Relaxed structures: Ga2AlP2Sb

Films of Ga2AlP2Sb with (010) faces were cut to different thicknesses. Each has the bulk's composition, and bare surfaces. Indices refer to the conventional cell of the ordered crystal (Cm). The in-plane lattice was held at the bulk's, and all atoms relaxed.

Ga2AlP2Sb (Cm), relaxed in HSE06 (VASP):
{"group": "Cm", "cell": {"a": 13.315, "b": 4.019, "c": 5.677, "beta": 115.12}, "sites": [["Al", "2a", 0.3199, 0, 0.301], ["Ga", "2a", 0.0006, 0, 0.0366], ["Ga", "2a", 0.1795, 0.5, 0.6628], ["P", "2a", 0.1695, 0, 0.4198], ["P", "2a", 0.3307, 0.5, 0.0814], ["Sb", "2a", 0.4998, 0, 0.7484]]}

The (010) surface of Ga2AlP2Sb (Cm), 4.0 Å film, relaxed in HSE06 (VASP):
12
Lattice="12.0557 -0.0019 0 -0.0108 5.6772 0 0 0 15.0049" pbc="T T F"
Sb -0.003 1.645 5.935
P 4.071 1.635 6.441
P 7.982 1.632 6.466
Ga 2.107 2.666 7.143
Al 9.94 2.662 7.173
Ga 6.019 2.529 7.371
Ga 12.041 5.367 7.634
Al 3.906 5.501 7.831
Ga 8.129 5.503 7.862
P 1.949 4.472 8.539
P 10.093 4.473 8.564
Sb 6.019 4.483 9.07

The (010) surface of Ga2AlP2Sb (Cm), 4.0 Å film, relaxed in PBEsol (VASP):
12
Lattice="12.0157 0.0002 0 -0.0098 5.6616 0 0 0 15.0049" pbc="T T F"
Sb 0.004 1.644 5.937
P 4.056 1.647 6.419
P 7.951 1.631 6.449
Al 9.907 2.649 7.2
Ga 2.102 2.655 7.166
Ga 5.997 2.513 7.381
Ga 12 5.344 7.624
Al 3.894 5.479 7.805
Ga 8.105 5.486 7.839
P 1.938 4.462 8.556
P 10.059 4.477 8.586
Sb 6.007 4.475 9.068

The (010) surface of Ga2AlP2Sb (Cm), 4.0 Å film, relaxed in r2SCAN (VASP):
12
Lattice="12.0492 -0.0026 0 -0.0112 5.6766 0 0 0 15.0049" pbc="T T F"
Sb -0.001 1.644 5.926
P 4.072 1.638 6.451
P 7.974 1.63 6.483
Ga 2.105 2.664 7.137
Al 9.934 2.66 7.173
Ga 6.014 2.529 7.382
Ga 12.033 5.366 7.623
Al 3.904 5.499 7.832
Ga 8.124 5.501 7.868
P 1.943 4.47 8.522
P 10.091 4.475 8.554
Sb 6.018 4.481 9.079

The (010) surface of Ga2AlP2Sb (Cm), 6.0 Å film, relaxed in HSE06 (VASP):
18
Lattice="12.0557 -0.0019 0 -0.0108 5.6772 0 0 0 17.0098" pbc="T T F"
Sb -0.002 1.382 6.108
P 3.993 1.422 6.377
P 8.058 1.419 6.361
Ga 6.027 2.448 6.844
Ga 2.127 2.714 6.888
Al 9.908 2.713 6.896
Ga 0.007 0.09 8.505
Al 3.867 0.326 8.505
Ga 8.187 0.317 8.505
P 10.021 4.449 8.505
P 2.021 4.455 8.505
Sb 6.02 4.474 8.505
Ga 2.127 2.714 10.122
Al 9.908 2.713 10.114
Ga 6.027 2.448 10.166
P 3.993 1.422 10.633
P 8.058 1.419 10.648
Sb -0.002 1.382 10.902

The (010) surface of Ga2AlP2Sb (Cm), 6.0 Å film, relaxed in PBEsol (VASP):
18
Lattice="12.0157 0.0002 0 -0.0098 5.6616 0 0 0 17.0098" pbc="T T F"
Sb 0.008 1.359 6.112
P 3.979 1.419 6.361
P 8.024 1.403 6.351
Ga 6.006 2.436 6.864
Ga 2.12 2.702 6.909
Al 9.874 2.699 6.913
Ga 0.009 0.097 8.505
Ga 8.169 0.348 8.505
Al 3.845 0.355 8.505
P 2.011 4.448 8.505
Sb 6.007 4.478 8.505
P 9.988 4.456 8.505
Ga 6.006 2.436 10.146
Ga 2.12 2.702 10.101
Al 9.874 2.699 10.097
P 3.979 1.419 10.648
P 8.024 1.403 10.659
Sb 0.008 1.359 10.898

The (010) surface of Ga2AlP2Sb (Cm), 6.0 Å film, relaxed in r2SCAN (VASP):
18
Lattice="12.0492 -0.0026 0 -0.0112 5.6766 0 0 0 17.0098" pbc="T T F"
Sb 0.003 1.378 6.106
P 3.991 1.426 6.381
P 8.051 1.419 6.365
Ga 6.024 2.444 6.849
Ga 2.125 2.714 6.889
Al 9.901 2.715 6.89
Ga 0.008 0.089 8.505
Al 3.86 0.326 8.505
Ga 8.185 0.319 8.505
P 10.016 4.447 8.505
P 2.015 4.451 8.505
Sb 6.02 4.473 8.505
Ga 2.125 2.714 10.121
Al 9.901 2.715 10.119
Ga 6.024 2.444 10.161
P 3.991 1.426 10.629
P 8.051 1.419 10.645
Sb 0.003 1.378 10.903

The (010) surface of Ga2AlP2Sb (Cm), 8.0 Å film, relaxed in HSE06 (VASP):
24
Lattice="12.0557 -0.0019 0 -0.0108 5.6772 0 0 0 19.0147" pbc="T T F"
Sb 0 1.412 6.04
P 4.006 1.409 6.38
P 8.046 1.394 6.382
Ga 6.03 2.413 6.94
Ga 2.135 2.649 6.984
Al 9.903 2.632 7.008
Ga -0.006 5.633 8.293
Ga 8.171 0.229 8.442
Al 3.877 0.251 8.427
P 2.033 4.403 8.539
Sb 6.014 4.396 8.584
P 10.01 4.393 8.552
Sb 12.047 1.557 10.43
P 3.988 1.555 10.463
P 8.066 1.563 10.475
Ga 2.138 3.069 10.572
Al 9.899 3.088 10.587
Ga 6.027 2.794 10.722
Al 3.87 5.472 12.007
Ga 8.157 5.487 12.031
Ga -0.004 5.253 12.075
P 2.013 4.234 12.633
P 10.029 4.247 12.635
Sb 6.022 4.249 12.975

The (010) surface of Ga2AlP2Sb (Cm), 8.0 Å film, relaxed in PBEsol (VASP):
24
Lattice="12.0157 0.0002 0 -0.0098 5.6616 0 0 0 19.0147" pbc="T T F"
Sb 0.01 1.393 6.05
P 3.995 1.411 6.363
P 8.012 1.378 6.378
Ga 6.01 2.403 6.964
Ga 2.131 2.633 7.009
Al 9.87 2.61 7.04
Ga -0.004 5.615 8.302
Ga 8.148 0.244 8.446
Al 3.856 0.269 8.423
P 2.024 4.394 8.546
Sb 5.998 4.394 8.592
P 9.976 4.396 8.56
Sb 12.01 1.563 10.423
P 3.973 1.565 10.455
P 8.037 1.563 10.469
Ga 2.135 3.075 10.569
Al 9.859 3.1 10.592
Ga 6.009 2.785 10.713
Al 3.857 5.441 11.975
Ga 8.134 5.463 12.006
Ga -0.003 5.234 12.051
P 1.999 4.209 12.637
P 9.998 4.241 12.652
Sb 6.013 4.224 12.965

The (010) surface of Ga2AlP2Sb (Cm), 8.0 Å film, relaxed in r2SCAN (VASP):
24
Lattice="12.0492 -0.0026 0 -0.0112 5.6766 0 0 0 19.0147" pbc="T T F"
Sb 0.003 1.405 6.038
P 4.007 1.413 6.387
P 8.036 1.389 6.395
Ga 6.027 2.413 6.946
Ga 2.133 2.649 6.977
Al 9.894 2.634 6.996
Ga -0.007 5.634 8.298
Al 3.871 0.253 8.43
Ga 8.172 0.228 8.455
P 2.029 4.401 8.531
P 10.006 4.39 8.546
Sb 6.013 4.398 8.582
Sb 12.043 1.558 10.433
P 3.987 1.553 10.469
P 8.059 1.562 10.484
Ga 2.141 3.068 10.56
Al 9.89 3.09 10.585
Ga 6.024 2.794 10.716
Al 3.864 5.474 12.018
Ga 8.152 5.486 12.037
Ga -0.003 5.253 12.069
P 2.006 4.228 12.619
P 10.026 4.25 12.627
Sb 6.022 4.242 12.977
